Trigonal Nb3WS8 from first principles

Nb3WS8 was built from NbS2 (R-3m) by replacing 25% of the Nb by W in an ordered pattern.

The geometry is from r2SCAN+D3(BJ) (VASP, 450 eV cutoff) under symmetry constraints.

Computing times, on virtual CPUs of a shared Intel Xeon server
Method | k-points | One run
r2SCAN+D3(BJ) (VASP) | 6×6×6 | 4.3 min on 2 CPUs
SCAN+rVV10 (VASP) | 6×6×6 | 5.9 min on 2 CPUs
One run is the wall time to compute the 12-atom cell from scratch, at fixed geometry with those k-points, plus any analysis of its bands, orbitals and charges, which differs between methods.

The formation energy's elemental references include the S8 molecule. The density of states is a broadened average over interpolated bands, and can be 20% or more from the value at the Fermi level itself.

The crystal is trigonal (R-3m). Its primitive cell in POSCAR format:
Nb3WS8
1.0
3.3217 5.7533 0
3.3217 -5.7533 0
-3.3217 1.9178 -6.0299
S W Nb
8 1 3
Direct
0.7523 0.5045 0.2568
0.757 0.0054 0.2537
0.2484 0.4967 0.2537
0.2484 0.0054 0.2537
0.2477 0.4955 0.7432
0.243 0.9946 0.7463
0.7516 0.5033 0.7463
0.7516 0.9946 0.7463
0 0 0
0 0.5 0
0.5 0 0
0.5 0.5 0

Formation energy (eV/atom): r2SCAN+D3(BJ) gives −1.086
Volume per atom (Å³): r2SCAN+D3(BJ) gives 19.21
Density of states within 0.4 eV of E_F (states/eV per atom): r2SCAN+D3(BJ) gives 0.50

It has no band gap in r2SCAN+D3(BJ), and the states at the Fermi level are mainly Nb d, W d and S p. The tight-binding model GFN1-xTB disagrees on the density of states within 0.4 eV of E_F, giving 0.87 states/eV per atom.

Its r2SCAN+D3(BJ) energy of mixing from NbS2 and WS2 in the R-3m structure is +7 meV/atom.